Trigonal CuZnTe2 from first principles

CuZnTe2 was built from CuZnO2 (P3m1; itself made from ZnO by substitution) by replacing O by Te.

Method
VASP relaxed the cell in r2SCAN, with PBE PAW potentials (Cu, Zn, Te), a 520 eV cutoff, Gaussian smearing of 0.1 eV. That geometry also served for the hybrid HSE06 (VASP). A copy was also relaxed with PBEsol (VASP) and the machine-learned potential SevenNet-l3i5.

Computing times, on virtual CPUs of a shared AMD EPYC server
Method | k-points | One run
r2SCAN (VASP) | 9×9×5 | not given
PBEsol (VASP) | 9×9×5 | not given
r2SCAN+D3(BJ) (GPAW) | 9×9×5 | 3.2 min on 4 CPUs
HSE06 (VASP) | 8×8×4 | not given
SevenNet-l3i5 | n/a | under 1 s on 1 CPU
One run is the wall time to compute the 4-atom cell from scratch, at fixed geometry with those k-points, plus any analysis of its bands, orbitals and charges, which differs between methods. HSE06 (VASP) takes its exact exchange from every second k-point along each axis.

Optical values are for the mean permittivity over polarisations, from direct transitions, broadened by 0.1 eV or more, and lack excitons, local fields and phonons. They have a k-mesh of their own (18×18×10), which can leave them a few per cent off. Free electrons have Gaussian fillings of 0.2 eV here, and an assumed damping of 0.1 eV. In tests on transparent crystals, the index at 589 nm was typically 11% too high in PBEsol and 6% too high in r2SCAN. In tests on known metals, the reflectance of orange or red light was typically 5 points off, but up to 30 in coloured ones such as copper and gold. In tests on known crystals, the index and extinction at 193 nm were typically 0.1 off, and at times 0.6. HSE06 tends to make a metal's bands too wide and its moments too large, so a GGA is often nearer to measurement. The density of states is a broadened average over interpolated bands, and can be 20% or more from the value at the Fermi level itself.

Properties
Property | Method and value
Formation energy (eV/atom) | r2SCAN gives −0.283, PBEsol gives −0.164, SevenNet-l3i5 gives −0.218
Volume per atom (Å³) | r2SCAN gives 26.66, PBEsol gives 25.97, SevenNet-l3i5 gives 27.41
Reflectance at 589 nm (%) | r2SCAN gives 6.9, PBEsol gives 10.8
Refractive index at 589 nm | r2SCAN gives 1.60, PBEsol gives 1.90
Extinction coefficient at 193 nm | r2SCAN gives 2.14, PBEsol gives 2.20
Bulk modulus (GPa) | SevenNet-l3i5 gives 45
Density of states at E_F (states/eV per atom) | r2SCAN gives 0.49, HSE06 gives 0.38, PBEsol gives 0.49

It has no band gap in r2SCAN, and the states at the Fermi level are mainly Te p and Cu d. It has none in HSE06 either.

Stability
At 0 K, SevenNet-l3i5 finds no imaginary vibration in a supercell of 16 atoms.

Structure
The crystal is trigonal (P3m1). Its primitive cell in extended XYZ format, in Å:
4
Lattice="4.1732 0 0 -2.0866 -3.6141 0 0 0 -7.0713" pbc="T T T"
Te 0 0 -0.947
Te 0 -2.409 -4.377
Cu 0 0 -3.512
Zn 0 -2.409 -6.999